Relaxed structures: Ti6NiBi2

In Ti6NiBi2, every Ti atom was replaced by V or Mn. Each began in the structure of Ti6NiBi2, and the atoms and the lattice relaxed within its symmetry.

Ti6NiBi2 (P-62m), relaxed in BEEF-vdW (VASP):
{"group": "P-62m", "cell": {"a": 7.417, "c": 3.521}, "sites": [["Bi", "2d", "1/3", "2/3", 0.5], ["Ni", "1a", 0, 0, 0], ["Ti", "3f", 0, 0.3782, 0], ["Ti", "3g", 0, 0.7677, 0.5]]}

Ti6NiBi2 (P-62m), relaxed in LDA (VASP):
{"group": "P-62m", "cell": {"a": 7.249, "c": 3.44}, "sites": [["Bi", "2d", "1/3", "2/3", 0.5], ["Ni", "1a", 0, 0, 0], ["Ti", "3f", 0, 0.3779, 0], ["Ti", "3g", 0, 0.7683, 0.5]]}

Ti6NiBi2 (P-62m), relaxed in r2SCAN (our DFT code):
{"group": "P-62m", "cell": {"a": 7.339, "c": 3.526}, "sites": [["Bi", "2d", "1/3", "2/3", 0.5], ["Ni", "1a", 0, 0, 0], ["Ti", "3f", 0, 0.3811, 0], ["Ti", "3g", 0, 0.7697, 0.5]]}

Ti6NiBi2 (P-62m), relaxed in HSE06 (our DFT code):
{"group": "P-62m", "cell": {"a": 7.304, "c": 3.507}, "sites": [["Bi", "2d", "1/3", "2/3", 0.5], ["Ni", "1a", 0, 0, 0], ["Ti", "3f", 0, 0.384, 0], ["Ti", "3g", 0, 0.7703, 0.5]]}

V6NiBi2 (P-62m), relaxed in BEEF-vdW (VASP):
{"group": "P-62m", "cell": {"a": 7.215, "c": 3.291}, "sites": [["Bi", "2d", "1/3", "2/3", 0.5], ["Ni", "1a", 0, 0, 0], ["V", "3f", 0, 0.345, 0], ["V", "3g", 0, 0.7626, 0.5]]}

V6NiBi2 (P-62m), relaxed in LDA (VASP):
{"group": "P-62m", "cell": {"a": 7.046, "c": 3.225}, "sites": [["Bi", "2d", "1/3", "2/3", 0.5], ["Ni", "1a", 0, 0, 0], ["V", "3f", 0, 0.3452, 0], ["V", "3g", 0, 0.7629, 0.5]]}

V6NiBi2 (P-62m), relaxed in r2SCAN (our DFT code):
{"group": "P-62m", "cell": {"a": 7.121, "c": 3.286}, "sites": [["Bi", "2d", "1/3", "2/3", 0.5], ["Ni", "1a", 0, 0, 0], ["V", "3f", 0, 0.3491, 0], ["V", "3g", 0, 0.7642, 0.5]]}

V6NiBi2 (P-62m), relaxed in HSE06 (our DFT code):
{"group": "P-62m", "cell": {"a": 7.089, "c": 3.242}, "sites": [["Bi", "2d", "1/3", "2/3", 0.5], ["Ni", "1a", 0, 0, 0], ["V", "3f", 0, 0.3504, 0], ["V", "3g", 0, 0.7632, 0.5]]}

Mn6NiBi2 (P-62m), spin-polarized, not the ground state, relaxed in BEEF-vdW (VASP):
{"group": "P-62m", "cell": {"a": 7.221, "c": 3.708}, "sites": [["Bi", "2d", "1/3", "2/3", 0.5], ["Mn", "3f", 0, 0.351, 0], ["Mn", "3g", 0, 0.7773, 0.5], ["Ni", "1a", 0, 0, 0]]}

Mn6NiBi2 (P-62m), spin-polarized, not the ground state, relaxed in r2SCAN (our DFT code) (doubtful: it relaxed to a cell whose proportions differ from the given one's by over 8%):
{"group": "P-62m", "cell": {"a": 7.164, "c": 3.874}, "sites": [["Bi", "2d", "1/3", "2/3", 0.5], ["Mn", "3f", 0, 0.3519, 0], ["Mn", "3g", 0, 0.7811, 0.5], ["Ni", "1a", 0, 0, 0]]}

Mn6NiBi2 (P-62m), spin-polarized, not the ground state, relaxed in HSE06 (our DFT code) (doubtful):
{"group": "P-62m", "cell": {"a": 7.259, "c": 4.11}, "sites": [["Bi", "2d", "1/3", "2/3", 0.5], ["Mn", "3f", 0, 0.354, 0], ["Mn", "3g", 0, 0.7773, 0.5], ["Ni", "1a", 0, 0, 0]]}

V6NiBi2 (P-62m), held on the lattice of Ti6NiBi2, spin-polarized, relaxed in PBEsol (our DFT code):
{"group": "P-62m", "cell": {"a": 7.304, "c": 3.472}, "sites": [["Bi", "2d", "1/3", "2/3", 0.5], ["Ni", "1a", 0, 0, 0], ["V", "3f", 0, 0.3306, 0], ["V", "3g", 0, 0.7718, 0.5]]}

V6NiBi2 (P-62m), held on the lattice of Ti6NiBi2, spin-polarized, relaxed in BEEF-vdW (VASP):
{"group": "P-62m", "cell": {"a": 7.417, "c": 3.52}, "sites": [["Bi", "2d", "1/3", "2/3", 0.5], ["Ni", "1a", 0, 0, 0], ["V", "3f", 0, 0.3276, 0], ["V", "3g", 0, 0.7719, 0.5]]}

V6NiBi2 (P-62m), held on the lattice of Ti6NiBi2, spin-polarized, relaxed in LDA (VASP):
{"group": "P-62m", "cell": {"a": 7.249, "c": 3.44}, "sites": [["Bi", "2d", "1/3", "2/3", 0.5], ["Ni", "1a", 0, 0, 0], ["V", "3f", 0, 0.329, 0], ["V", "3g", 0, 0.7717, 0.5]]}

V6NiBi2 (P-62m), held on the lattice of Ti6NiBi2, spin-polarized, relaxed in r2SCAN (our DFT code) (doubtful):
{"group": "P-62m", "cell": {"a": 7.339, "c": 3.527}, "sites": [["Bi", "2d", "1/3", "2/3", 0.5], ["Ni", "1a", 0, 0, 0], ["V", "3f", 0, 0.3593, 0], ["V", "3g", 0, 0.7699, 0.5]]}
